Computed properties of La6AsP3Se2 (C2)

La6AsP3Se2 was built from La3As2S (Immm) by replacing S by Se, then replacing 75% of the As by P in an ordered pattern.

Method
r2SCAN: meta-GGA DFT (our DFT code), gave the structure
HSEsol+SOC: hybrid DFT (our DFT code), relaxed for itself
PBEsol: plane-wave DFT (our DFT code), relaxed for itself

Computing times, on virtual CPUs of a shared AMD EPYC server
Method | k-points | One run
r2SCAN (our DFT code) | 5×4×5 | 2.6 min on 1 CPU
PBEsol (our DFT code) | 5×4×5 | 1.7 min on 1 CPU
r2SCAN+SOC (our DFT code) | 5×4×5 | 2.7 min on 6 CPUs
HSEsol+SOC (our DFT code) | 5×4×5 | 8.6 min on 16 CPUs
One run is the wall time to compute the 12-atom cell from scratch, at fixed geometry with those k-points, plus any analysis of its bands, orbitals and charges, which differs between methods.

The formation energy's elemental references include orthorhombic P. HSEsol+SOC tends to make a metal's bands too wide and its moments too large, so a GGA is often nearer to measurement. HSEsol is HSE06's screened hybrid on PBEsol in place of PBE. The density of states is a broadened average over interpolated bands, and can be 20% or more from the value at the Fermi level itself.

Structure
data_La6AsP3Se2
_symmetry_space_group_name_H-M 'C2'
_symmetry_Int_Tables_number 5
_cell_length_a 7.465
_cell_length_b 12.973
_cell_length_c 7.461
_cell_angle_alpha 90
_cell_angle_beta 109.53
_cell_angle_gamma 90
loop_
_atom_site_label
_atom_site_fract_x
_atom_site_fract_y
_atom_site_fract_z
Se1 0 0.249 0.5
Se2 0 0.7501 0
P1 0 0.9159 0.5
P2 0 0.4151 0
P3 0 0.5848 0.5
As1 0 0.0853 0
La1 0.2527 0.2519 0.2522
La2 0.247 0.5749 0.2521
La3 0.2472 0.4232 0.7479

Stability
At 0 K, r2SCAN finds no imaginary vibration at the zone centre.

Properties
Property | Method and value
Formation energy (eV/atom) | r2SCAN gives −2.043, PBEsol gives −1.777
Volume per atom (Å³) | r2SCAN gives 28.37, HSEsol+SOC gives 27.34, PBEsol gives 27.18
Density of states within 0.4 eV of E_F (states/eV per atom) | r2SCAN gives 0.33, HSEsol+SOC gives 0.27, PBEsol gives 0.34

It has no band gap in r2SCAN, and the states at the Fermi level are mainly La d. It has none in HSEsol+SOC either. PBEsol in the program GPAW has no result, as it didn't converge within the allowed steps.